Relaxed structures: Ba3Ga2Al3

In Ba3Ga2Al3, one Ga atom in 8 was replaced by Li, Cu or In. All runs used one cell of 32 atoms, in which the atoms and the lattice relaxed.

Ba3Ga2Al3 (P63/mmc), relaxed in r2SCAN+SOC:
{"group": "P6_3/mmc", "cell": {"a": 5.942, "c": 14.744}, "sites": [["Al", "6h", 0.1593, 0.3186, 0.75], ["Ba", "2a", 0, 0, 0], ["Ba", "4f", "1/3", "2/3", 0.123], ["Ga", "4f", "1/3", "2/3", 0.6144]]}

Ba3Ga2Al3 (P63/mmc), relaxed in HISS:
{"group": "P6_3/mmc", "cell": {"a": 5.946, "c": 14.726}, "sites": [["Al", "6h", 0.1588, 0.3177, 0.75], ["Ba", "2a", 0, 0, 0], ["Ba", "4f", "1/3", "2/3", 0.1241], ["Ga", "4f", "1/3", "2/3", 0.6147]]}

Ba3Ga2Al3 (P63/mmc), relaxed in HSE06:
{"group": "P6_3/mmc", "cell": {"a": 5.961, "c": 14.73}, "sites": [["Al", "6h", 0.1585, 0.3169, 0.25], ["Ba", "2a", 0, 0, 0], ["Ba", "4f", "1/3", "2/3", 0.6244], ["Ga", "4f", "1/3", "2/3", 0.1139]]}

Li substituting for Ga in Ba3Ga2Al3 (P63/mmc), 1 in 8, relaxed in r2SCAN:
32
Lattice="5.9855 0 0 -2.9928 5.1836 0 0 0 29.3765" pbc="T T T"
Ga 2.993 1.728 1.677
Ba 0 3.456 1.785
Al 1.434 0.828 3.675
Al 4.552 0.828 3.675
Al 2.993 3.528 3.675
Ba 0 3.456 5.503
Ga 2.993 1.728 5.696
Ba 0 0 7.176
Ba 2.993 1.728 9.202
Li 0 3.456 9.203
Al 0 1.568 11.118
Al -1.635 4.4 11.118
Al 1.635 4.4 11.118
Ba 2.993 1.728 12.882
Ga 0 3.456 12.996
Ba 0 0 14.751
Ga 2.993 1.728 16.354
Ba 0 3.456 16.455
Al 1.426 0.823 18.341
Al 4.559 0.823 18.341
Al 2.993 3.537 18.341
Ba 0 3.456 20.212
Ga 2.993 1.728 20.331
Ba 0 0 22.032
Ga 0 3.456 23.69
Ba 2.993 1.728 23.816
Al 0 1.654 25.689
Al -1.56 4.357 25.689
Al 1.56 4.357 25.689
Ba 2.993 1.728 27.563
Ga 0 3.456 27.689
Ba 0 0 29.228

Li substituting for Ga in Ba3Ga2Al3 (P63/mmc), 1 in 8, relaxed in PBEsol:
32
Lattice="5.898 0 0 -2.949 5.1078 0 0 0 28.9275" pbc="T T T"
Ga 2.949 1.703 1.591
Ba 0 3.405 1.755
Al 1.414 0.817 3.602
Al 4.484 0.817 3.602
Al 2.949 3.475 3.602
Ba 0 3.405 5.391
Ga 2.949 1.703 5.643
Ba 0 0 7.015
Li 0 3.405 8.916
Ba 2.949 1.703 9.065
Al 0 1.594 10.932
Al -1.568 4.311 10.932
Al 1.568 4.311 10.932
Ba 2.949 1.703 12.691
Ga 0 3.405 12.912
Ba 0 0 14.579
Ga 2.949 1.703 16.088
Ba 0 3.405 16.251
Al 1.402 0.809 18.085
Al 4.496 0.809 18.085
Al 2.949 3.489 18.085
Ba 0 3.405 19.911
Ga 2.949 1.703 20.079
Ba 0 0 21.713
Ga 0 3.405 23.287
Ba 2.949 1.703 23.465
Al 0 1.628 25.295
Al -1.539 4.294 25.295
Al 1.539 4.294 25.295
Ba 2.949 1.703 27.129
Ga 0 3.405 27.303
Ba 0 0 28.775

Li substituting for Ga in Ba3Ga2Al3 (P63/mmc), 1 in 8, relaxed in r2SCAN+SOC:
32
Lattice="5.9846 0 0 -2.9923 5.1828 0 0 0 29.376" pbc="T T T"
Ga 2.992 1.728 1.678
Ba 0 3.455 1.785
Al 1.434 0.828 3.676
Al 4.551 0.828 3.676
Al 2.992 3.527 3.676
Ba 0 3.455 5.503
Ga 2.992 1.728 5.697
Ba 0 0 7.177
Ba 2.992 1.728 9.202
Li 0 3.455 9.202
Al 0 1.568 11.118
Al -1.634 4.399 11.118
Al 1.634 4.399 11.118
Ba 2.992 1.728 12.882
Ga 0 3.455 12.996
Ba 0 0 14.75
Ga 2.992 1.728 16.354
Ba 0 3.455 16.455
Al 1.426 0.823 18.341
Al 4.558 0.823 18.341
Al 2.992 3.536 18.341
Ba 0 3.455 20.211
Ga 2.992 1.728 20.331
Ba 0 0 22.032
Ga 0 3.455 23.688
Ba 2.992 1.728 23.815
Al 0 1.654 25.688
Al -1.56 4.356 25.688
Al 1.56 4.356 25.688
Ba 2.992 1.728 27.563
Ga 0 3.455 27.689
Ba 0 0 29.228

Li substituting for Ga in Ba3Ga2Al3 (P63/mmc), 1 in 8, relaxed in HISS:
32
Lattice="5.9874 0 0 -2.9937 5.1853 0 0 0 29.3576" pbc="T T T"
Ga 2.994 1.728 1.685
Ba 0 3.457 1.799
Al 1.432 0.827 3.682
Al 4.556 0.827 3.682
Al 2.994 3.532 3.682
Ba 0 3.457 5.496
Ga 2.994 1.728 5.697
Ba 0 0 7.152
Ba 2.994 1.728 9.216
Li 0 3.457 9.198
Al 0 1.564 11.114
Al -1.639 4.403 11.114
Al 1.639 4.403 11.114
Ba 2.994 1.728 12.855
Ga 0 3.457 12.978
Ba 0 0 14.743
Ga 2.994 1.728 16.34
Ba 0 3.457 16.454
Al 1.426 0.823 18.325
Al 4.561 0.823 18.325
Al 2.994 3.538 18.325
Ba 0 3.457 20.184
Ga 2.994 1.728 20.315
Ba 0 0 22.015
Ga 0 3.457 23.677
Ba 2.994 1.728 23.816
Al 0 1.653 25.674
Al -1.562 4.359 25.674
Al 1.562 4.359 25.674
Ba 2.994 1.728 27.533
Ga 0 3.457 27.673
Ba 0 0 29.193

Li substituting for Ga in Ba3Ga2Al3 (P63/mmc), 1 in 8, relaxed in HSE06:
32
Lattice="5.9984 0 0 -2.9992 5.1948 0 0 0 29.3789" pbc="T T T"
Ga 2.999 1.732 1.674
Ba 0 3.463 1.804
Al 1.431 0.826 3.682
Al 4.567 0.826 3.682
Al 2.999 3.542 3.682
Ba 0 3.463 5.493
Ga 2.999 1.732 5.709
Ba 0 0 7.168
Ba 2.999 1.732 9.223
Li 0 3.463 9.19
Al 0 1.573 11.111
Al -1.637 4.408 11.111
Al 1.637 4.408 11.111
Ba 2.999 1.732 12.861
Ga 0 3.463 13.007
Ba 0 0 14.757
Ga 2.999 1.732 16.347
Ba 0 3.463 16.475
Al 1.423 0.822 18.34
Al 4.575 0.822 18.34
Al 2.999 3.551 18.34
Ba 0 3.463 20.194
Ga 2.999 1.732 20.338
Ba 0 0 22.039
Ga 0 3.463 23.683
Ba 2.999 1.732 23.837
Al 0 1.651 25.691
Al -1.569 4.369 25.691
Al 1.569 4.369 25.691
Ba 2.999 1.732 27.548
Ga 0 3.463 27.701
Ba 0 0 29.228

Cu substituting for Ga in Ba3Ga2Al3 (P63/mmc), 1 in 8, relaxed in r2SCAN:
32
Lattice="5.9705 0 0 -2.9853 5.1706 0 0 0 29.1051" pbc="T T T"
Ga 2.985 1.724 1.734
Ba 0 3.447 1.852
Al 1.423 0.822 3.733
Al 4.547 0.822 3.733
Al 2.985 3.527 3.733
Ga 2.985 1.724 5.701
Ba 0 3.447 5.669
Ba 0 0 7.341
Ba 2.985 1.724 9.06
Cu 0 3.447 9.233
Al 0 1.577 10.852
Al -1.62 4.382 10.852
Al 1.62 4.382 10.852
Ba 2.985 1.724 12.657
Ga 0 3.447 12.739
Ba 0 0 14.535
Ga 2.985 1.724 16.11
Ba 0 3.447 16.212
Al 1.427 0.824 18.103
Al 4.543 0.824 18.103
Al 2.985 3.523 18.103
Ba 0 3.447 19.985
Ga 2.985 1.724 20.102
Ba 0 0 21.848
Ga 0 3.447 23.464
Ba 2.985 1.724 23.596
Al 0 1.654 25.471
Al -1.553 4.344 25.471
Al 1.553 4.344 25.471
Ba 2.985 1.724 27.346
Ga 0 3.447 27.477
Ba 0 0 29.095

Cu substituting for Ga in Ba3Ga2Al3 (P63/mmc), 1 in 8, relaxed in PBEsol:
32
Lattice="5.8915 0 0 -2.9458 5.1022 0 0 0 28.6264" pbc="T T T"
Ga 2.946 1.701 1.642
Ba 0 3.401 1.815
Al 1.403 0.81 3.649
Al 4.489 0.81 3.649
Al 2.946 3.482 3.649
Ba 0 3.401 5.546
Ga 2.946 1.701 5.624
Ba 0 0 7.201
Ba 2.946 1.701 8.903
Cu 0 3.401 8.979
Al 0 1.584 10.675
Al -1.574 4.31 10.675
Al 1.574 4.31 10.675
Ba 2.946 1.701 12.456
Ga 0 3.401 12.62
Ba 0 0 14.342
Ga 2.946 1.701 15.828
Ba 0 3.401 15.981
Al 1.404 0.81 17.827
Al 4.488 0.81 17.827
Al 2.946 3.482 17.827
Ba 0 3.401 19.662
Ga 2.946 1.701 19.828
Ba 0 0 21.497
Ga 0 3.401 23.039
Ba 2.946 1.701 23.219
Al 0 1.626 25.049
Al -1.537 4.289 25.049
Al 1.537 4.289 25.049
Ba 2.946 1.701 26.881
Ga 0 3.401 27.058
Ba 0 0 28.614

Cu substituting for Ga in Ba3Ga2Al3 (P63/mmc), 1 in 8, relaxed in r2SCAN+SOC:
32
Lattice="5.9694 0 0 -2.9847 5.1697 0 0 0 29.1097" pbc="T T T"
Ga 2.985 1.723 1.734
Ba 0 3.446 1.853
Al 1.424 0.822 3.735
Al 4.546 0.822 3.735
Al 2.985 3.526 3.735
Ga 2.985 1.723 5.703
Ba 0 3.446 5.671
Ba 0 0 7.342
Ba 2.985 1.723 9.063
Cu 0 3.446 9.233
Al 0 1.577 10.855
Al -1.619 4.381 10.855
Al 1.619 4.381 10.855
Ba 2.985 1.723 12.661
Ga 0 3.446 12.74
Ba 0 0 14.537
Ga 2.985 1.723 16.114
Ba 0 3.446 16.215
Al 1.426 0.823 18.105
Al 4.543 0.823 18.105
Al 2.985 3.523 18.105
Ba 0 3.446 19.987
Ga 2.985 1.723 20.103
Ba 0 0 21.85
Ga 0 3.446 23.467
Ba 2.985 1.723 23.598
Al 0 1.654 25.474
Al -1.552 4.343 25.474
Al 1.552 4.343 25.474
Ba 2.985 1.723 27.35
Ga 0 3.446 27.482
Ba 0 0 29.1

Cu substituting for Ga in Ba3Ga2Al3 (P63/mmc), 1 in 8, relaxed in HISS:
32
Lattice="5.9727 0 0 -2.9864 5.1725 0 0 0 29.1261" pbc="T T T"
Ga 2.986 1.724 1.732
Ba 0 3.448 1.861
Al 1.423 0.822 3.731
Al 4.549 0.822 3.731
Al 2.986 3.529 3.731
Ba 0 3.448 5.632
Ga 2.986 1.724 5.704
Ba 0 0 7.324
Ba 2.986 1.724 9.089
Cu 0 3.448 9.219
Al 0 1.575 10.878
Al -1.623 4.385 10.878
Al 1.623 4.385 10.878
Ba 2.986 1.724 12.659
Ga 0 3.448 12.759
Ba 0 0 14.559
Ga 2.986 1.724 16.13
Ba 0 3.448 16.248
Al 1.426 0.824 18.121
Al 4.546 0.824 18.121
Al 2.986 3.525 18.121
Ba 0 3.448 19.99
Ga 2.986 1.724 20.119
Ba 0 0 21.864
Ga 0 3.448 23.484
Ba 2.986 1.724 23.628
Al 0 1.652 25.488
Al -1.555 4.346 25.488
Al 1.555 4.346 25.488
Ba 2.986 1.724 27.348
Ga 0 3.448 27.493
Ba 0 0 29.085

Cu substituting for Ga in Ba3Ga2Al3 (P63/mmc), 1 in 8, relaxed in HSE06:
32
Lattice="5.9844 0 0 -2.9922 5.1826 0 0 0 29.1537" pbc="T T T"
Ga 2.992 1.728 1.718
Ba 0 3.455 1.863
Al 1.423 0.822 3.73
Al 4.561 0.822 3.73
Al 2.992 3.539 3.73
Ba 0 3.455 5.63
Ga 2.992 1.728 5.714
Ba 0 0 7.33
Ba 2.992 1.728 9.098
Cu 0 3.455 9.215
Al 0 1.581 10.885
Al -1.623 4.392 10.885
Al 1.623 4.392 10.885
Ba 2.992 1.728 12.672
Ga 0 3.455 12.79
Ba 0 0 14.58
Ga 2.992 1.728 16.144
Ba 0 3.455 16.273
Al 1.424 0.822 18.142
Al 4.56 0.822 18.142
Al 2.992 3.538 18.142
Ba 0 3.455 20.007
Ga 2.992 1.728 20.148
Ba 0 0 21.886
Ga 0 3.455 23.498
Ba 2.992 1.728 23.654
Al 0 1.65 25.511
Al -1.563 4.358 25.511
Al 1.563 4.358 25.511
Ba 2.992 1.728 27.368
Ga 0 3.455 27.524
Ba 0 0 29.119

In substituting for Ga in Ba3Ga2Al3 (P63/mmc), 1 in 8, relaxed in r2SCAN:
32
Lattice="5.9659 0 0 -2.9829 5.1666 0 0 0 29.6311" pbc="T T T"
Ga 2.983 1.722 1.645
Ba 0 3.444 1.764
Al 1.423 0.822 3.634
Al 4.542 0.822 3.634
Al 2.983 3.523 3.634
Ba 0 3.444 5.475
Ga 2.983 1.722 5.642
Ba 0 0 7.158
In 0 3.444 9.033
Ba 2.983 1.722 9.282
Al 0 1.626 11.234
Al -1.574 4.353 11.234
Al 1.574 4.353 11.234
Ba 2.983 1.722 13.071
Ga 0 3.444 13.209
Ba 0 0 14.879
Ga 2.983 1.722 16.578
Ba 0 3.444 16.698
Al 1.421 0.821 18.566
Al 4.545 0.821 18.566
Al 2.983 3.526 18.566
Ba 0 3.444 20.429
Ga 2.983 1.722 20.557
Ba 0 0 22.221
Ga 0 3.444 23.922
Ba 2.983 1.722 24.05
Al 0 1.643 25.916
Al -1.56 4.345 25.916
Al 1.56 4.345 25.916
Ba 2.983 1.722 27.782
Ga 0 3.444 27.91
Ba 0 0 29.559

In substituting for Ga in Ba3Ga2Al3 (P63/mmc), 1 in 8, relaxed in PBEsol:
32
Lattice="5.8974 0 0 -2.9487 5.1073 0 0 0 29.0472" pbc="T T T"
Ga 2.949 1.702 1.565
Ba 0 3.405 1.735
Al 1.407 0.813 3.563
Al 4.49 0.813 3.563
Al 2.949 3.482 3.563
Ba 0 3.405 5.353
Ga 2.949 1.702 5.585
Ba 0 0 7.007
In 0 3.405 8.805
Ba 2.949 1.702 9.111
Al 0 1.612 11.012
Al -1.552 4.301 11.012
Al 1.552 4.301 11.012
Ba 2.949 1.702 12.806
Ga 0 3.405 13.001
Ba 0 0 14.59
Ga 2.949 1.702 16.208
Ba 0 3.405 16.384
Al 1.402 0.809 18.201
Al 4.496 0.809 18.201
Al 2.949 3.489 18.201
Ba 0 3.405 20.018
Ga 2.949 1.702 20.195
Ba 0 0 21.796
Ga 0 3.405 23.405
Ba 2.949 1.702 23.584
Al 0 1.621 25.403
Al -1.545 4.297 25.403
Al 1.545 4.297 25.403
Ba 2.949 1.702 27.223
Ga 0 3.405 27.399
Ba 0 0 28.972

In substituting for Ga in Ba3Ga2Al3 (P63/mmc), 1 in 8, relaxed in r2SCAN+SOC:
32
Lattice="5.9649 0 0 -2.9825 5.1658 0 0 0 29.6344" pbc="T T T"
Ga 2.982 1.722 1.646
Ba 0 3.444 1.763
Al 1.423 0.822 3.635
Al 4.542 0.822 3.635
Al 2.982 3.522 3.635
Ba 0 3.444 5.475
Ga 2.982 1.722 5.643
Ba 0 0 7.156
In 0 3.444 9.033
Ba 2.982 1.722 9.282
Al 0 1.627 11.235
Al -1.574 4.352 11.235
Al 1.574 4.352 11.235
Ba 2.982 1.722 13.073
Ga 0 3.444 13.211
Ba 0 0 14.881
Ga 2.982 1.722 16.58
Ba 0 3.444 16.7
Al 1.421 0.82 18.568
Al 4.544 0.82 18.568
Al 2.982 3.525 18.568
Ba 0 3.444 20.433
Ga 2.982 1.722 20.559
Ba 0 0 22.225
Ga 0 3.444 23.925
Ba 2.982 1.722 24.052
Al 0 1.643 25.919
Al -1.559 4.344 25.919
Al 1.559 4.344 25.919
Ba 2.982 1.722 27.785
Ga 0 3.444 27.912
Ba 0 0 29.56

In substituting for Ga in Ba3Ga2Al3 (P63/mmc), 1 in 8, relaxed in HISS:
32
Lattice="5.9682 0 0 -2.9841 5.1686 0 0 0 29.6022" pbc="T T T"
Ga 2.984 1.723 1.653
Ba 0 3.446 1.78
Al 1.42 0.82 3.636
Al 4.548 0.82 3.636
Al 2.984 3.529 3.636
Ba 0 3.446 5.46
Ga 2.984 1.723 5.638
Ba 0 0 7.152
In 0 3.446 9.033
Ba 2.984 1.723 9.285
Al 0 1.622 11.219
Al -1.579 4.357 11.219
Al 1.579 4.357 11.219
Ba 2.984 1.723 13.039
Ga 0 3.446 13.187
Ba 0 0 14.857
Ga 2.984 1.723 16.561
Ba 0 3.446 16.693
Al 1.418 0.819 18.546
Al 4.55 0.819 18.546
Al 2.984 3.531 18.546
Ba 0 3.446 20.393
Ga 2.984 1.723 20.532
Ba 0 0 22.198
Ga 0 3.446 23.904
Ba 2.984 1.723 24.043
Al 0 1.64 25.893
Al -1.564 4.349 25.893
Al 1.564 4.349 25.893
Ba 2.984 1.723 27.741
Ga 0 3.446 27.881
Ba 0 0 29.525

In substituting for Ga in Ba3Ga2Al3 (P63/mmc), 1 in 8, relaxed in HSE06:
32
Lattice="5.9827 0 0 -2.9913 5.1811 0 0 0 29.6065" pbc="T T T"
Ga 2.991 1.727 1.642
Ba 0 3.454 1.785
Al 1.42 0.82 3.637
Al 4.562 0.82 3.637
Al 2.991 3.541 3.637
Ba 0 3.454 5.457
Ga 2.991 1.727 5.65
Ba 0 0 7.164
In 0 3.454 9.022
Ba 2.991 1.727 9.291
Al 0 1.623 11.218
Al -1.585 4.369 11.218
Al 1.585 4.369 11.218
Ba 2.991 1.727 13.035
Ga 0 3.454 13.198
Ba 0 0 14.86
Ga 2.991 1.727 16.553
Ba 0 3.454 16.699
Al 1.418 0.819 18.547
Al 4.564 0.819 18.547
Al 2.991 3.544 18.547
Ba 0 3.454 20.391
Ga 2.991 1.727 20.544
Ba 0 0 22.205
Ga 0 3.454 23.896
Ba 2.991 1.727 24.05
Al 0 1.64 25.895
Al -1.571 4.361 25.895
Al 1.571 4.361 25.895
Ba 2.991 1.727 27.741
Ga 0 3.454 27.894
Ba 0 0 29.535
